Relaxed structures: ZrTa2Fe3

Films of ZrTa2Fe3 were cut with (110) or (101) faces. Each has the bulk's composition, and bare surfaces. Indices refer to the conventional cell of the ordered crystal (P4/mmm). The in-plane lattice was held at the bulk's, and all atoms relaxed.

The (110) surface of ZrTa2Fe3 (P4/mmm), 8.6 Å film, spin-polarized, relaxed in r2SCAN (VASP):
24
Lattice="9.4133 0 0 0 4.3655 0 0 0 19.4671" pbc="T T F"
Zr 0 2.183 6.266
Ta 3.175 2.183 6.5
Ta 6.239 2.183 6.5
Fe 1.747 0 6.558
Fe 4.707 0 6.563
Fe 7.667 0 6.558
Zr 0 0 8.6
Ta 3.161 0 8.647
Ta 6.252 0 8.647
Fe 1.721 2.183 8.59
Fe 4.707 2.183 8.593
Fe 7.692 2.183 8.59
Ta 3.161 2.183 10.82
Ta 6.252 2.183 10.82
Fe 1.721 0 10.877
Fe 4.707 0 10.874
Fe 7.692 0 10.877
Zr 0 2.183 10.868
Fe 1.747 2.183 12.909
Fe 4.707 2.183 12.904
Fe 7.667 2.183 12.909
Ta 3.175 0 12.967
Ta 6.239 0 12.967
Zr 0 0 13.201

The (110) surface of ZrTa2Fe3 (P4/mmm), 8.6 Å film, spin-polarized, relaxed in PBEsol (GPAW):
24
Lattice="9.3279 0 0 0 4.3114 0 0 0 19.4671" pbc="T T F"
Zr 0 2.156 6.279
Ta 3.128 2.156 6.531
Ta 6.2 2.156 6.531
Fe 1.7 0 6.703
Fe 7.628 0 6.703
Fe 4.664 0 6.755
Zr 0 0 8.597
Fe 1.682 2.156 8.618
Fe 4.664 2.156 8.647
Fe 7.646 2.156 8.618
Ta 3.123 0 8.655
Ta 6.204 0 8.655
Fe 1.682 0 10.849
Fe 4.664 0 10.82
Fe 7.646 0 10.849
Ta 3.123 2.156 10.812
Ta 6.204 2.156 10.812
Zr 0 2.156 10.87
Fe 4.664 2.156 12.712
Fe 1.7 2.156 12.764
Fe 7.628 2.156 12.764
Ta 3.128 0 12.936
Ta 6.2 0 12.936
Zr 0 0 13.188

The (101) surface of ZrTa2Fe3 (P4/mmm), 11.6 Å film, spin-polarized, relaxed in r2SCAN (VASP):
24
Lattice="9.9065 0 0 0 3.0869 0 0 0 23.6424" pbc="T T F"
Fe 1.415 1.543 6.475
Ta 5.793 0 6.668
Zr 9.044 0 7.268
Fe 4.088 1.543 7.61
Fe 6.891 1.543 8.265
Ta 2.117 0 8.399
Fe 0.191 1.543 9.302
Ta 4.993 0 9.479
Zr 8.013 0 10.305
Fe 3.051 1.543 10.406
Ta 1.103 0 11.289
Fe 5.91 1.543 11.365
Fe 9.123 1.543 12.277
Ta 4.024 0 12.354
Fe 2.076 1.543 13.236
Zr 7.02 0 13.337
Ta 0.133 0 14.164
Fe 4.936 1.543 14.341
Ta 3.009 0 15.243
Fe 8.142 1.543 15.378
Fe 1.039 1.543 16.033
Zr 5.989 0 16.374
Ta 9.24 0 16.975
Fe 3.712 1.543 17.167

The (101) surface of ZrTa2Fe3 (P4/mmm), 11.6 Å film, spin-polarized, relaxed in PBEsol (GPAW):
24
Lattice="9.8135 0 0 0 3.0486 0 0 0 23.6424" pbc="T T F"
Ta 5.691 0 6.717
Fe 1.098 1.524 6.815
Zr 8.945 0 7.272
Fe 4.101 1.524 7.713
Fe 6.803 1.524 8.349
Ta 2.077 0 8.382
Fe 0.192 1.524 9.404
Ta 4.963 0 9.523
Zr 7.958 0 10.309
Fe 3.016 1.524 10.426
Ta 1.095 0 11.28
Fe 5.87 1.524 11.385
Fe 9.022 1.524 12.257
Ta 3.983 0 12.363
Fe 2.062 1.524 13.216
Zr 6.934 0 13.333
Ta 0.116 0 14.119
Fe 4.886 1.524 14.239
Ta 3.002 0 15.26
Fe 8.089 1.524 15.293
Fe 0.977 1.524 15.93
Zr 5.946 0 16.371
Fe 3.98 1.524 16.828
Ta 9.2 0 16.925
